Relaxed structures: Sc2STe2

In Sc2STe2, every Sc atom was replaced by As or Bi. Each began in the structure of Sc2STe2, and the atoms and the lattice relaxed within its symmetry.

As2STe2 (R-3m), relaxed in r2SCAN+rVV10 (VASP):
{"group": "R-3m", "cell": {"a": 3.906, "c": 29.162}, "sites": [["As", "6c", 0, 0, 0.3867], ["S", "3a", 0, 0, 0], ["Te", "6c", 0, 0, 0.2241]]}

Bi2STe2 (R-3m), relaxed in r2SCAN+rVV10 (VASP):
{"group": "R-3m", "cell": {"a": 4.261, "c": 30.476}, "sites": [["Bi", "6c", 0, 0, 0.3902], ["S", "3a", 0, 0, 0], ["Te", "6c", 0, 0, 0.2181]]}

Bi2STe2 (R-3m), relaxed in rev-vdW-DF2 (VASP):
{"group": "R-3m", "cell": {"a": 4.277, "c": 29.959}, "sites": [["Bi", "6c", 0, 0, 0.3911], ["S", "3a", 0, 0, 0], ["Te", "6c", 0, 0, 0.2156]]}

As2STe2 (R-3m), held on the lattice of Sc2STe2, relaxed in r2SCAN+rVV10 (VASP):
{"group": "R-3m", "cell": {"a": 3.927, "c": 29.391}, "sites": [["As", "6c", 0, 0, 0.3862], ["S", "3a", 0, 0, 0], ["Te", "6c", 0, 0, 0.2251]]}

As2STe2 (R-3m), held on the lattice of Sc2STe2, relaxed in rev-vdW-DF2 (VASP):
{"group": "R-3m", "cell": {"a": 3.88, "c": 29.057}, "sites": [["As", "6c", 0, 0, 0.3875], ["S", "3a", 0, 0, 0], ["Te", "6c", 0, 0, 0.2217]]}
